Relaxed structures: La2FeAlO6

Hydrostatic pressure was applied to La2FeAlO6. The atoms and the lattice relaxed at each pressure.

La2FeAlO6 (Fm-3m), spin-polarized, unstable to distortion according to a learned potential, relaxed in r2SCAN (our DFT code):
{"group": "Fm-3m", "cell": {"a": 7.706}, "sites": [["Al", "4b", 0, 0, 0.5], ["Fe", "4a", 0, 0, 0], ["La", "8c", 0.25, 0.25, 0.25], ["O", "24e", 0, 0, 0.2566]]}

La2FeAlO6 (Fm-3m), spin-polarized, unstable to distortion according to a learned potential, relaxed in PBEsol+U (our DFT code):
{"group": "Fm-3m", "cell": {"a": 7.678}, "sites": [["Al", "4b", 0, 0, 0.5], ["Fe", "4a", 0, 0, 0], ["La", "8c", 0.25, 0.25, 0.25], ["O", "24e", 0, 0, 0.2565]]}

La2FeAlO6 (Fm-3m), spin-polarized, unstable to distortion according to a learned potential, relaxed in r2SCAN+rVV10 (our DFT code):
{"group": "Fm-3m", "cell": {"a": 7.685}, "sites": [["Al", "4b", 0, 0, 0.5], ["Fe", "4a", 0, 0, 0], ["La", "8c", 0.25, 0.25, 0.25], ["O", "24e", 0, 0, 0.2565]]}

La2FeAlO6 (Fm-3m), at 2.5 GPa, spin-polarized, relaxed in r2SCAN (our DFT code):
{"group": "Fm-3m", "cell": {"a": 7.675}, "sites": [["Al", "4b", 0, 0, 0.5], ["Fe", "4a", 0, 0, 0], ["La", "8c", 0.25, 0.25, 0.25], ["O", "24e", 0, 0, 0.2566]]}

La2FeAlO6 (Fm-3m), at 2.5 GPa, spin-polarized, relaxed in PBEsol (VASP) (doubtful):
{"group": "Fm-3m", "cell": {"a": 7.511}, "sites": [["Al", "4b", 0, 0, 0.5], ["Fe", "4a", 0, 0, 0], ["La", "8c", 0.25, 0.25, 0.25], ["O", "24e", 0, 0, 0.2516]]}

La2FeAlO6 (Fm-3m), at 2.5 GPa, spin-polarized, relaxed in PBEsol+U (our DFT code):
{"group": "Fm-3m", "cell": {"a": 7.646}, "sites": [["Al", "4b", 0, 0, 0.5], ["Fe", "4a", 0, 0, 0], ["La", "8c", 0.25, 0.25, 0.25], ["O", "24e", 0, 0, 0.2565]]}

La2FeAlO6 (Fm-3m), at 2.5 GPa, spin-polarized, relaxed in r2SCAN+rVV10 (our DFT code):
{"group": "Fm-3m", "cell": {"a": 7.655}, "sites": [["Al", "4b", 0, 0, 0.5], ["Fe", "4a", 0, 0, 0], ["La", "8c", 0.25, 0.25, 0.25], ["O", "24e", 0, 0, 0.2566]]}

La2FeAlO6 (Fm-3m), at 5 GPa, spin-polarized, relaxed in r2SCAN (our DFT code):
{"group": "Fm-3m", "cell": {"a": 7.646}, "sites": [["Al", "4b", 0, 0, 0.5], ["Fe", "4a", 0, 0, 0], ["La", "8c", 0.25, 0.25, 0.25], ["O", "24e", 0, 0, 0.2566]]}

La2FeAlO6 (Fm-3m), at 5 GPa, spin-polarized, relaxed in PBEsol (VASP) (doubtful):
{"group": "Fm-3m", "cell": {"a": 7.484}, "sites": [["Al", "4b", 0, 0, 0.5], ["Fe", "4a", 0, 0, 0], ["La", "8c", 0.25, 0.25, 0.25], ["O", "24e", 0, 0, 0.2516]]}

La2FeAlO6 (Fm-3m), at 5 GPa, spin-polarized, relaxed in PBEsol+U (our DFT code):
{"group": "Fm-3m", "cell": {"a": 7.616}, "sites": [["Al", "4b", 0, 0, 0.5], ["Fe", "4a", 0, 0, 0], ["La", "8c", 0.25, 0.25, 0.25], ["O", "24e", 0, 0, 0.2566]]}

La2FeAlO6 (Fm-3m), at 5 GPa, spin-polarized, relaxed in r2SCAN+rVV10 (our DFT code):
{"group": "Fm-3m", "cell": {"a": 7.626}, "sites": [["Al", "4b", 0, 0, 0.5], ["Fe", "4a", 0, 0, 0], ["La", "8c", 0.25, 0.25, 0.25], ["O", "24e", 0, 0, 0.2566]]}

La2FeAlO6 (Fm-3m), at 7.5 GPa, spin-polarized, relaxed in r2SCAN (our DFT code):
{"group": "Fm-3m", "cell": {"a": 7.618}, "sites": [["Al", "4b", 0, 0, 0.5], ["Fe", "4a", 0, 0, 0], ["La", "8c", 0.25, 0.25, 0.25], ["O", "24e", 0, 0, 0.2566]]}

La2FeAlO6 (Fm-3m), at 7.5 GPa, spin-polarized, relaxed in PBEsol (VASP) (doubtful):
{"group": "Fm-3m", "cell": {"a": 7.458}, "sites": [["Al", "4b", 0, 0, 0.5], ["Fe", "4a", 0, 0, 0], ["La", "8c", 0.25, 0.25, 0.25], ["O", "24e", 0, 0, 0.2517]]}

La2FeAlO6 (Fm-3m), at 7.5 GPa, spin-polarized, relaxed in PBEsol+U (our DFT code):
{"group": "Fm-3m", "cell": {"a": 7.588}, "sites": [["Al", "4b", 0, 0, 0.5], ["Fe", "4a", 0, 0, 0], ["La", "8c", 0.25, 0.25, 0.25], ["O", "24e", 0, 0, 0.2566]]}

La2FeAlO6 (Fm-3m), at 7.5 GPa, spin-polarized, relaxed in r2SCAN+rVV10 (our DFT code):
{"group": "Fm-3m", "cell": {"a": 7.598}, "sites": [["Al", "4b", 0, 0, 0.5], ["Fe", "4a", 0, 0, 0], ["La", "8c", 0.25, 0.25, 0.25], ["O", "24e", 0, 0, 0.2566]]}
